VW2MoS8 (P-6m2)

VW2MoS8 was derived from NbW2MoS8 (P-6m2; itself made from WS2 by substitution) by replacing Nb by V.

How was it computed?
PBE+D3(BJ): plane-wave DFT (GPAW), gave the structure

Computing times, on virtual CPUs of a shared server
Method | k-points | One run
PBE+D3(BJ) (GPAW) | 11×11×1 | 1.9 min on 6 CPUs
One run is the wall time to compute the 12-atom cell from scratch, at fixed geometry with those k-points, plus any analysis of its bands, orbitals and charges, which differs between methods.

The density of states is a broadened average over interpolated bands, and can be 20% or more from the value at the Fermi level itself. The formation energy's elemental references include the S8 molecule. The spins were started parallel, and another order may lie lower.

Where are the atoms?
Hexagonal, P-6m2 (No. 187), with a = 3.150 Å, c = 23.933 Å
S 2i (2/3, 1/3, 0.1820), 2g (0, 0, 0.0621), 2i (2/3, 1/3, 0.3137), 2g (0, 0, 0.4346)
V 1e (2/3, 1/3, 0)
Mo 1f (2/3, 1/3, 1/2)
W 2g (0, 0, 0.2478)

What does the calculation predict?
Method | Formation energy (eV/atom) | Spin moment per atom (μB) | Volume per atom (Å³) | Density of states within 0.4 eV of E_F (states/eV per atom)
PBE+D3(BJ) | −0.986 | 0.07 | 17.14 | 0.15

It has no band gap in PBE+D3(BJ), and the states at the Fermi level are mainly V d.